Relaxed structures: LiNbO3

Films of LiNbO3 with (11-20) faces were cut to different thicknesses. Each has the bulk's composition, and bare surfaces. The in-plane lattice was held at the bulk's, and all atoms relaxed.

The (11-20) surface of LiNbO3 (R3c), 7.8 Å film, relaxed in PBE (VASP):
30
Lattice="7.5921 0.0003 0 -0.5082 5.5218 0 0 0 20.2049" pbc="T T F"
O 6.795 1.928 6.024
O 1.932 2.365 6.847
O 3.517 4.756 6.932
Li 5.443 0.66 7.067
Li 2.17 0.25 7.364
Nb 0.069 2.712 7.353
Nb 3.472 3.166 7.795
O 5.209 2.55 7.953
O -0.015 4.544 7.959
O 3.086 1.052 8.885
O 0.153 1.61 8.892
O 4.968 5.462 9.45
O 2.794 3.676 9.505
Li 5.755 2.137 9.839
Nb 7.052 5.481 9.994
Nb 3.256 5.481 10.211
Li 1.959 2.137 10.366
O 6.59 3.676 10.7
O 1.172 5.462 10.755
O 6.883 1.052 11.32
O 3.949 1.61 11.313
O 3.781 4.544 12.246
O 1.413 2.55 12.252
Nb 7.269 3.166 12.41
Li 5.966 0.25 12.84
Nb 3.865 2.713 12.852
Li 1.647 0.66 13.138
O -0.279 4.756 13.273
O 5.728 2.365 13.358
O 2.999 1.928 14.181
